Relaxed structures: BiSbSeTe2

One point defect at a time was put into a sheet of BiSbSeTe2: Te-on-Sb antisite; Te vacancy (next to 2 Bi and 1 Sb); Te vacancy (next to 1 Bi and 2 Sb). The perfect cell has 20 atoms. Its lattice was held, and the atoms relaxed.

A sheet of BiSbSeTe2, relaxed in PBEsol (VASP):
20
Lattice="4.2084 7.3066 0 -8.4169 0 0 0 0 20.1491" pbc="T T F"
Te -6.313 1.161 6.529
Te -2.104 1.161 6.529
Te -4.208 4.934 6.511
Te 0 4.934 6.511
Sb -4.208 7.296 8.249
Sb 0 7.296 8.249
Bi -2.104 3.662 8.295
Bi 2.104 3.662 8.295
Se -4.208 2.405 10.097
Se 0 2.405 10.097
Se -2.104 6.122 10.052
Se 2.104 6.122 10.052
Sb -6.313 1.231 11.9
Sb -2.104 1.231 11.9
Bi -4.208 4.865 11.854
Bi 0 4.865 11.854
Te -4.208 0.059 13.62
Te 0 0.059 13.62
Te -6.313 3.593 13.638
Te -2.104 3.593 13.638

A neutral Te-on-Sb antisite in a sheet of BiSbSeTe2, 20-atom cell, spin-polarized, relaxed in PBEsol (VASP):
20
Lattice="4.2084 7.3066 0 -8.4169 0 0 0 0 20.1491" pbc="T T F"
Te -6.641 1.26 6.483
Te -1.775 1.26 6.483
Te 0 4.867 6.479
Te -4.208 4.925 6.584
Te -4.208 0.073 7.798
Bi -2.103 3.674 8.388
Bi 2.103 3.674 8.388
Sb -4.208 7.241 8.412
Se -4.208 2.37 10.054
Se 0 2.393 10.145
Se -2.083 6.114 10.062
Se 2.083 6.114 10.062
Bi -4.208 4.859 11.812
Sb -6.314 1.216 11.936
Sb -2.103 1.216 11.936
Bi 0 4.854 11.91
Te 0 0.029 13.621
Te -4.208 0.06 13.645
Te -6.303 3.576 13.647
Te -2.114 3.576 13.647

A neutral Te vacancy (next to 2 Bi and 1 Sb) in a sheet of BiSbSeTe2, 20-atom cell, relaxed in PBEsol (VASP):
19
Lattice="4.2084 7.3066 0 -8.4169 0 0 0 0 20.1491" pbc="T T F"
Te -4.208 4.913 6.546
Te -6.27 1.159 6.586
Te -2.147 1.159 6.586
Sb 0 0.002 8.187
Sb 0 7.063 8.24
Bi -2.037 3.711 8.336
Bi 2.037 3.711 8.336
Se -4.208 2.445 9.974
Se 0 2.402 10.123
Se -2.098 6.139 10.078
Se 2.098 6.139 10.078
Bi -4.208 4.854 11.839
Bi 0 4.88 11.835
Sb -6.305 1.246 11.907
Sb -2.112 1.246 11.907
Te -4.208 0.053 13.614
Te 0 0.074 13.59
Te -6.312 3.615 13.627
Te -2.105 3.615 13.627

A neutral Te vacancy (next to 1 Bi and 2 Sb) in a sheet of BiSbSeTe2, 20-atom cell, relaxed in PBEsol (VASP):
19
Lattice="4.2084 7.3066 0 -8.4169 0 0 0 0 20.1491" pbc="T T F"
Te -2.104 1.107 6.597
Te -4.215 4.965 6.555
Te 0.006 4.965 6.555
Sb -8.249 0.058 8.241
Sb -4.376 0.058 8.241
Bi -2.104 3.632 8.238
Bi 2.104 3.678 8.368
Se 2.104 6.085 9.951
Se -4.199 2.39 10.115
Se -0.009 2.39 10.115
Se -2.104 6.122 10.061
Sb -6.313 1.216 11.855
Sb -2.104 1.225 11.934
Bi -4.223 4.866 11.854
Bi 0.015 4.866 11.854
Te -4.237 0.049 13.612
Te 0.029 0.049 13.612
Te -6.313 3.577 13.62
Te -2.104 3.578 13.623
